Relaxed structures: MgPbO3

The amount of Ag in MgPbO3 was varied, by putting it in place of one Mg atom in cells of 40 and 20 atoms. In each cell the atoms and the lattice relaxed.

Ag substituting for Mg in MgPbO3 (R3c), 12.5% Ag, spin-polarized, relaxed in PBEsol:
{"group": "R3", "cell": {"a": 10.891, "c": 14.422}, "sites": [["Ag", "3a", 0, 0, 0.1435], ["Mg", "3a", 0, 0, 0.6473], ["Mg", "9b", 0.0009, 0.5013, 0.6462], ["Mg", "9b", 0.1669, 0.8328, 0.4796], ["O", "9b", 0.0229, 0.3423, 0.0819], ["O", "9b", 0.0236, 0.832, 0.0796], ["O", "9b", 0.0237, 0.6809, 0.5805], ["O", "9b", 0.0248, 0.179, 0.5804], ["O", "9b", 0.1527, 0.1413, 0.7476], ["O", "9b", 0.1569, 0.6796, 0.0809], ["O", "9b", 0.1572, 0.0055, 0.2528], ["O", "9b", 0.1574, 0.477, 0.5819], ["Pb", "3a", 0, 0, 0.3602], ["Pb", "3a", 0, 0, 0.8599], ["Pb", "9b", 0.0039, 0.5008, 0.3587], ["Pb", "9b", 0.1679, 0.8306, 0.1929]]}

Ag substituting for Mg in MgPbO3 (R3c), 25% Ag, spin-polarized, relaxed in PBEsol:
20
Lattice="-2.7393 -4.7446 0 5.4785 0 0 0 3.163 9.6656" pbc="T T T"
Pb 2.739 -1.582 0.394
O 1.625 -3.243 1.191
O -0.744 -1.715 1.191
O 1.857 0.214 1.191
Mg 0 0 2.1
Pb 0 -3.163 2.789
O -1.996 -3.292 3.57
O 0.886 -1.37 3.57
O 3.849 -0.082 3.57
Mg 2.739 -1.582 4.483
Pb 0 0 5.154
O -1.186 -1.582 5.979
O 1.963 -0.237 5.979
O 4.702 1.818 5.979
Ag 2.739 1.582 6.91
Pb 2.739 -1.582 7.637
O 0.782 -1.673 8.514
O 3.639 0.159 8.514
O 1.058 1.513 8.514
Mg 0 0 9.428
